Relaxed structures: Mg3RuPd2InGe2

In Mg3RuPd2InGe2, every Ge atom was replaced by Ga or Pb. Each began in the structure of Mg3RuPd2InGe2, and the atoms and the lattice relaxed within its symmetry.

Mg3RuPd2InGe2 (Amm2), relaxed in BEEF-vdW (VASP):
{"group": "Amm2", "cell": {"a": 3.273, "b": 12.85, "c": 7.528}, "sites": [["Ge", "4e", 0.5, 0.1367, 0.1391], ["In", "2b", 0.5, 0, 0.7203], ["Mg", "2a", 0, 0, 0.3825], ["Mg", "4d", 0, 0.1955, 0.8065], ["Pd", "4e", 0.5, 0.1723, 0.4928], ["Ru", "2a", 0, 0, 0.0206]]}

Mg3RuPd2InGe2 (Amm2), relaxed in r2SCAN+rVV10+SOC (our DFT code):
{"group": "Amm2", "cell": {"a": 3.208, "b": 12.63, "c": 7.394}, "sites": [["Ge", "4e", 0.5, 0.1376, 0.1398], ["In", "2b", 0.5, 0, 0.7187], ["Mg", "2a", 0, 0, 0.3827], ["Mg", "4d", 0, 0.1955, 0.8063], ["Pd", "4e", 0.5, 0.1724, 0.493], ["Ru", "2a", 0, 0, 0.0202]]}

Mg3RuPd2InGa2 (Amm2), relaxed in PBEsol (our DFT code):
{"group": "Amm2", "cell": {"a": 3.183, "b": 12.732, "c": 7.408}, "sites": [["Ga", "4e", 0.5, 0.1381, 0.1388], ["In", "2b", 0.5, 0, 0.7217], ["Mg", "2a", 0, 0, 0.382], ["Mg", "4d", 0, 0.1965, 0.806], ["Pd", "4e", 0.5, 0.1713, 0.495], ["Ru", "2a", 0, 0, 0.0167]]}

Mg3RuPd2InGa2 (Amm2), relaxed in BEEF-vdW (VASP):
{"group": "Amm2", "cell": {"a": 3.26, "b": 12.957, "c": 7.548}, "sites": [["Ga", "4e", 0.5, 0.1373, 0.138], ["In", "2b", 0.5, 0, 0.723], ["Mg", "2a", 0, 0, 0.3814], ["Mg", "4d", 0, 0.197, 0.8063], ["Pd", "4e", 0.5, 0.1713, 0.495], ["Ru", "2a", 0, 0, 0.017]]}

Mg3RuPd2InGa2 (Amm2), relaxed in r2SCAN+rVV10+SOC (our DFT code):
{"group": "Amm2", "cell": {"a": 3.188, "b": 12.73, "c": 7.409}, "sites": [["Ga", "4e", 0.5, 0.138, 0.1386], ["In", "2b", 0.5, 0, 0.7216], ["Mg", "2a", 0, 0, 0.3815], ["Mg", "4d", 0, 0.1971, 0.8062], ["Pd", "4e", 0.5, 0.1712, 0.4952], ["Ru", "2a", 0, 0, 0.0168]]}

Mg3RuPd2InGa2 (Amm2), relaxed in HSE06 (our DFT code):
{"group": "Amm2", "cell": {"a": 3.215, "b": 12.793, "c": 7.446}, "sites": [["Ga", "4e", 0.5, 0.1361, 0.1372], ["In", "2b", 0.5, 0, 0.7242], ["Mg", "2a", 0, 0, 0.3825], ["Mg", "4d", 0, 0.1975, 0.8057], ["Pd", "4e", 0.5, 0.1713, 0.4954], ["Ru", "2a", 0, 0, 0.0168]]}

Mg3RuPd2InGa2 (Amm2), relaxed in HISS (our DFT code):
{"group": "Amm2", "cell": {"a": 3.207, "b": 12.766, "c": 7.432}, "sites": [["Ga", "4e", 0.5, 0.1354, 0.1366], ["In", "2b", 0.5, 0, 0.7252], ["Mg", "2a", 0, 0, 0.3828], ["Mg", "4d", 0, 0.1979, 0.8054], ["Pd", "4e", 0.5, 0.1713, 0.4956], ["Ru", "2a", 0, 0, 0.0168]]}

Mg3RuPd2InPb2 (Amm2), relaxed in PBEsol (our DFT code):
{"group": "Amm2", "cell": {"a": 3.371, "b": 13.218, "c": 7.702}, "sites": [["In", "2b", 0.5, 0, 0.719], ["Mg", "2a", 0, 0, 0.3941], ["Mg", "4d", 0, 0.1884, 0.8024], ["Pb", "4e", 0.5, 0.1406, 0.1412], ["Pd", "4e", 0.5, 0.1642, 0.5015], ["Ru", "2a", 0, 0, 0.9966]]}

Mg3RuPd2InPb2 (Amm2), relaxed in BEEF-vdW (VASP):
{"group": "Amm2", "cell": {"a": 3.453, "b": 13.51, "c": 7.88}, "sites": [["In", "2b", 0.5, 0, 0.7204], ["Mg", "2a", 0, 0, 0.3949], ["Mg", "4d", 0, 0.1876, 0.8021], ["Pb", "4e", 0.5, 0.1398, 0.1406], ["Pd", "4e", 0.5, 0.1636, 0.5024], ["Ru", "2a", 0, 0, 0.9947]]}

Mg3RuPd2InPb2 (Amm2), relaxed in r2SCAN+rVV10+SOC (our DFT code):
{"group": "Amm2", "cell": {"a": 3.367, "b": 13.217, "c": 7.702}, "sites": [["In", "2b", 0.5, 0, 0.7188], ["Mg", "2a", 0, 0, 0.3923], ["Mg", "4d", 0, 0.1884, 0.8027], ["Pb", "4e", 0.5, 0.1415, 0.1413], ["Pd", "4e", 0.5, 0.1639, 0.5014], ["Ru", "2a", 0, 0, 0.9982]]}

Mg3RuPd2InPb2 (Amm2), relaxed in HSE06 (our DFT code):
{"group": "Amm2", "cell": {"a": 3.381, "b": 13.299, "c": 7.733}, "sites": [["In", "2b", 0.5, 0, 0.7203], ["Mg", "2a", 0, 0, 0.3923], ["Mg", "4d", 0, 0.1882, 0.8029], ["Pb", "4e", 0.5, 0.1404, 0.1403], ["Pd", "4e", 0.5, 0.1641, 0.5016], ["Ru", "2a", 0, 0, 0.9978]]}

Mg3RuPd2InPb2 (Amm2), relaxed in HISS (our DFT code):
{"group": "Amm2", "cell": {"a": 3.355, "b": 13.298, "c": 7.729}, "sites": [["In", "2b", 0.5, 0, 0.7204], ["Mg", "2a", 0, 0, 0.3916], ["Mg", "4d", 0, 0.1881, 0.8035], ["Pb", "4e", 0.5, 0.1404, 0.14], ["Pd", "4e", 0.5, 0.1643, 0.5014], ["Ru", "2a", 0, 0, 0.9981]]}

Mg3RuPd2InPb2 (Amm2), held on the lattice of Mg3RuPd2InGe2, relaxed in r2SCAN (our DFT code):
{"group": "Amm2", "cell": {"a": 3.231, "b": 12.655, "c": 7.41}, "sites": [["In", "2b", 0.5, 0, 0.7148], ["Mg", "2a", 0, 0, 0.3887], ["Mg", "4d", 0, 0.1888, 0.8058], ["Pb", "4e", 0.5, 0.1428, 0.1434], ["Pd", "4e", 0.5, 0.1644, 0.5009], ["Ru", "2a", 0, 0, 0.9964]]}

Mg3RuPd2InPb2 (Amm2), held on the lattice of Mg3RuPd2InGe2, relaxed in PBEsol (our DFT code):
{"group": "Amm2", "cell": {"a": 3.204, "b": 12.628, "c": 7.389}, "sites": [["In", "2b", 0.5, 0, 0.7142], ["Mg", "2a", 0, 0, 0.3891], ["Mg", "4d", 0, 0.1886, 0.8058], ["Pb", "4e", 0.5, 0.1427, 0.1437], ["Pd", "4e", 0.5, 0.1648, 0.5009], ["Ru", "2a", 0, 0, 0.996]]}

Mg3RuPd2InPb2 (Amm2), held on the lattice of Mg3RuPd2InGe2, relaxed in BEEF-vdW (VASP):
{"group": "Amm2", "cell": {"a": 3.273, "b": 12.85, "c": 7.528}, "sites": [["In", "2b", 0.5, 0, 0.7151], ["Mg", "2a", 0, 0, 0.3891], ["Mg", "4d", 0, 0.1884, 0.8059], ["Pb", "4e", 0.5, 0.1421, 0.1433], ["Pd", "4e", 0.5, 0.1646, 0.5011], ["Ru", "2a", 0, 0, 0.9951]]}

Mg3RuPd2InPb2 (Amm2), held on the lattice of Mg3RuPd2InGe2, relaxed in r2SCAN+rVV10+SOC (our DFT code):
{"group": "Amm2", "cell": {"a": 3.208, "b": 12.631, "c": 7.394}, "sites": [["In", "2b", 0.5, 0, 0.7146], ["Mg", "2a", 0, 0, 0.3877], ["Mg", "4d", 0, 0.1889, 0.8062], ["Pb", "4e", 0.5, 0.1433, 0.1434], ["Pd", "4e", 0.5, 0.1643, 0.5007], ["Ru", "2a", 0, 0, 0.9972]]}

Mg3RuPd2InPb2 (Amm2), held on the lattice of Mg3RuPd2InGe2, relaxed in HSE06 (our DFT code):
{"group": "Amm2", "cell": {"a": 3.203, "b": 12.729, "c": 7.419}, "sites": [["In", "2b", 0.5, 0, 0.7149], ["Mg", "2a", 0, 0, 0.3879], ["Mg", "4d", 0, 0.1885, 0.8061], ["Pb", "4e", 0.5, 0.1426, 0.1431], ["Pd", "4e", 0.5, 0.1648, 0.5009], ["Ru", "2a", 0, 0, 0.997]]}

Mg3RuPd2InPb2 (Amm2), held on the lattice of Mg3RuPd2InGe2, relaxed in HISS (our DFT code):
{"group": "Amm2", "cell": {"a": 3.18, "b": 12.742, "c": 7.404}, "sites": [["In", "2b", 0.5, 0, 0.7147], ["Mg", "2a", 0, 0, 0.387], ["Mg", "4d", 0, 0.1883, 0.8064], ["Pb", "4e", 0.5, 0.1426, 0.1429], ["Pd", "4e", 0.5, 0.165, 0.501], ["Ru", "2a", 0, 0, 0.9975]]}
